Relaxed structures: ScAlO3

In ScAlO3, one Al atom in 8 was replaced by Mg, Si or Cd. All runs used one cell of 40 atoms, in which the atoms and the lattice relaxed.

Mg substituting for Al in ScAlO3 (R3c), 1 in 8, spin-polarized, relaxed in PBE (VASP):
{"group": "R3", "cell": {"a": 10.281, "c": 13.437}, "sites": [["Al", "3a", 0, 0, 0.8517], ["Al", "9b", 0.1657, 0.831, 0.1847], ["Al", "9b", 0.1662, 0.8324, 0.6844], ["Mg", "3a", 0, 0, 0.3547], ["O", "9b", 0.0041, 0.8122, 0.0872], ["O", "9b", 0.0059, 0.3125, 0.0849], ["O", "9b", 0.0073, 0.6953, 0.5895], ["O", "9b", 0.0082, 0.1955, 0.5864], ["O", "9b", 0.0226, 0.1666, 0.25], ["O", "9b", 0.0236, 0.864, 0.7542], ["O", "9b", 0.1738, 0.0299, 0.9203], ["O", "9b", 0.1795, 0.699, 0.0914], ["Sc", "3a", 0, 0, 0.1393], ["Sc", "3a", 0, 0, 0.6364], ["Sc", "9b", 0.1662, 0.334, 0.9702], ["Sc", "9b", 0.1665, 0.8318, 0.4694]]}

Si substituting for Al in ScAlO3 (R3c), 1 in 8, spin-polarized, relaxed in PBE (VASP):
{"group": "R3", "cell": {"a": 10.219, "c": 13.239}, "sites": [["Al", "3a", 0, 0, 0.8514], ["Al", "9b", 0.0009, 0.5004, 0.3516], ["Al", "9b", 0.003, 0.5003, 0.8525], ["O", "9b", 0.0048, 0.1984, 0.5891], ["O", "9b", 0.0059, 0.7004, 0.5871], ["O", "9b", 0.0076, 0.3067, 0.0906], ["O", "9b", 0.009, 0.8051, 0.0887], ["O", "9b", 0.0219, 0.1522, 0.2564], ["O", "9b", 0.0253, 0.8655, 0.7558], ["O", "9b", 0.1616, 0.1348, 0.4155], ["O", "9b", 0.1737, 0.0339, 0.9234], ["Sc", "3a", 0, 0, 0.129], ["Sc", "3a", 0, 0, 0.6346], ["Sc", "9b", 0.0027, 0.5025, 0.634], ["Sc", "9b", 0.1664, 0.3334, 0.468], ["Si", "3a", 0, 0, 0.3466]]}

Cd substituting for Al in ScAlO3 (R3c), 1 in 8, spin-polarized, relaxed in PBE (VASP):
{"group": "R3", "cell": {"a": 10.335, "c": 13.684}, "sites": [["Al", "3a", 0, 0, 0.8517], ["Al", "9b", 0.0006, 0.5013, 0.3521], ["Al", "9b", 0.165, 0.8296, 0.187], ["Cd", "3a", 0, 0, 0.3594], ["O", "9b", 0.0022, 0.8146, 0.0851], ["O", "9b", 0.0067, 0.316, 0.0819], ["O", "9b", 0.0071, 0.6943, 0.5908], ["O", "9b", 0.009, 0.1925, 0.5843], ["O", "9b", 0.0149, 0.1694, 0.2433], ["O", "9b", 0.0251, 0.8655, 0.7548], ["O", "9b", 0.162, 0.6973, 0.0925], ["O", "9b", 0.1731, 0.0306, 0.9198], ["Sc", "3a", 0, 0, 0.1385], ["Sc", "3a", 0, 0, 0.6395], ["Sc", "9b", 0.006, 0.503, 0.6387], ["Sc", "9b", 0.1689, 0.3406, 0.4732]]}
